Relaxed structures: SnGeSi14

One point defect at a time was put into SnGeSi14: Si vacancy (site 1 of 5); Si vacancy (site 5 of 5); Cu interstitial. The perfect cell has 32 atoms. Its lattice was held, and the atoms relaxed.

A neutral Si vacancy (site 1 of 5) in SnGeSi14 (P-42m), 32-atom cell, relaxed in PBEsol (GPAW):
31
Lattice="-5.5205 5.5205 0 -5.5205 -5.5205 0 5.5205 0 11.0355" pbc="T T T"
Si -2.794 -2.727 0.023
Ge -5.793 0.272 0.432
Si -4.11 4.11 1.332
Si -4.175 -1.346 1.365
Si -1.374 1.374 1.369
Si -8.138 -0.018 2.533
Si -5.502 2.617 2.533
Si -5.481 -2.784 2.717
Si -2.737 -0.039 2.717
Si -3.944 -4.114 3.938
Si -1.407 -1.576 3.938
Si -6.956 -1.452 4.02
Si -4.069 1.435 4.02
Sn 0.062 -0.062 5.403
Si -2.744 -2.777 5.494
Si -2.752 2.752 5.497
Sn -5.547 0.027 5.56
Si -1.415 1.415 6.923
Si -4.055 -1.466 6.981
Si 1.468 -1.468 6.988
Si -1.495 -4.025 7.069
Si -2.743 0.009 8.315
Si -0.009 2.743 8.315
Si -0.016 -2.677 8.389
Si 2.677 0.016 8.389
Si -4.121 1.412 9.664
Si -1.412 4.121 9.664
Si -1.367 -1.257 9.794
Si 1.257 1.367 9.794
Si -2.747 -2.773 11.009
Ge -5.509 -0.012 11.012

A neutral Si vacancy (site 5 of 5) in SnGeSi14 (P-42m), 32-atom cell, relaxed in PBEsol (GPAW):
{"group": "I-4m2", "cell": {"a": 7.807, "c": 22.071}, "sites": [["Ge", "2a", 0, 0, 0], ["Ge", "2b", 0, 0, 0.5], ["Si", "2c", 0, 0.5, 0.25], ["Si", "4f", 0, 0.5, 0.0034], ["Si", "8i", 0, 0.2466, 0.0658], ["Si", "8i", 0, 0.253, 0.5614], ["Si", "8i", 0, 0.2566, 0.3151], ["Si", "8i", 0, 0.3179, 0.8095], ["Si", "16j", 0.2428, 0.2554, 0.8738], ["Sn", "4e", 0, 0, 0.2412]]}

A neutral Cu interstitial in SnGeSi14 (P-42m), 32-atom cell, relaxed in PBEsol (GPAW):
{"group": "F222", "cell": {"a": 11.041, "b": 11.041, "c": 22.071}, "sites": [["Cu", "4b", 0, 0, 0.5], ["Ge", "8i", 0.25, 0, 0.75], ["Si", "8f", 0, 0.249, 0.5], ["Si", "8g", 0, 0, 0.1273], ["Si", "8g", 0, 0, 0.3727], ["Si", "8h", 0.25, 0.25, 0.1293], ["Si", "8h", 0.25, 0.25, 0.6275], ["Si", "8j", 0.0009, 0.25, 0.75], ["Si", "16k", 0.1165, 0.1342, 0.9324], ["Si", "16k", 0.1206, 0.1328, 0.4324], ["Si", "16k", 0.1233, 0.1249, 0.1885], ["Si", "16k", 0.1248, 0.1257, 0.6878], ["Sn", "8e", 0.2435, 0, 0]]}
